Relaxed structures: Nb3MoRu4

Hydrostatic pressure was applied to Nb3MoRu4. The atoms and the lattice relaxed at each pressure.

Nb3MoRu4 (Pmmm), unstable to distortion according to a learned potential, relaxed in PBEsol (VASP):
{"group": "Pmmm", "cell": {"a": 2.95, "b": 5.933, "c": 6.962}, "sites": [["Mo", "1c", 0, 0, 0.5], ["Nb", "1a", 0, 0, 0], ["Nb", "1e", 0, 0.5, 0], ["Nb", "1g", 0, 0.5, 0.5], ["Ru", "4v", 0.5, 0.2492, 0.2626]]}

Nb3MoRu4 (Pmmm), at 5 GPa, relaxed in r2SCAN (VASP):
{"group": "Pmmm", "cell": {"a": 2.957, "b": 5.968, "c": 6.93}, "sites": [["Mo", "1c", 0, 0, 0.5], ["Nb", "1a", 0, 0, 0], ["Nb", "1e", 0, 0.5, 0], ["Nb", "1g", 0, 0.5, 0.5], ["Ru", "4v", 0.5, 0.2497, 0.2654]]}

Nb3MoRu4 (Pmmm), at 5 GPa, relaxed in PBEsol (VASP):
{"group": "Pmmm", "cell": {"a": 2.931, "b": 5.882, "c": 6.932}, "sites": [["Mo", "1c", 0, 0, 0.5], ["Nb", "1a", 0, 0, 0], ["Nb", "1e", 0, 0.5, 0], ["Nb", "1g", 0, 0.5, 0.5], ["Ru", "4v", 0.5, 0.2491, 0.2601]]}

Nb3MoRu4 (Pmmm), at 10 GPa, relaxed in r2SCAN (VASP):
{"group": "Pmmm", "cell": {"a": 2.939, "b": 5.929, "c": 6.892}, "sites": [["Mo", "1c", 0, 0, 0.5], ["Nb", "1a", 0, 0, 0], ["Nb", "1e", 0, 0.5, 0], ["Nb", "1g", 0, 0.5, 0.5], ["Ru", "4v", 0.5, 0.2496, 0.2632]]}

Nb3MoRu4 (Pmmm), at 10 GPa, relaxed in PBEsol (VASP):
{"group": "Pmmm", "cell": {"a": 2.914, "b": 5.832, "c": 6.912}, "sites": [["Mo", "1c", 0, 0, 0.5], ["Nb", "1a", 0, 0, 0], ["Nb", "1e", 0, 0.5, 0], ["Nb", "1g", 0, 0.5, 0.5], ["Ru", "4v", 0.5, 0.249, 0.258]]}

Nb3MoRu4 (Pmmm), at 20 GPa, relaxed in r2SCAN (VASP):
{"group": "Pmmm", "cell": {"a": 2.913, "b": 5.845, "c": 6.823}, "sites": [["Mo", "1c", 0, 0, 0.5], ["Nb", "1a", 0, 0, 0], ["Nb", "1e", 0, 0.5, 0], ["Nb", "1g", 0, 0.5, 0.5], ["Ru", "4v", 0.5, 0.2491, 0.2565]]}

Nb3MoRu4 (Pmmm), at 20 GPa, relaxed in PBEsol (VASP):
{"group": "Pmmm", "cell": {"a": 2.878, "b": 5.749, "c": 6.88}, "sites": [["Mo", "1c", 0, 0, 0.5], ["Nb", "1a", 0, 0, 0], ["Nb", "1e", 0, 0.5, 0], ["Nb", "1g", 0, 0.5, 0.5], ["Ru", "4v", 0.5, 0.2488, 0.2559]]}
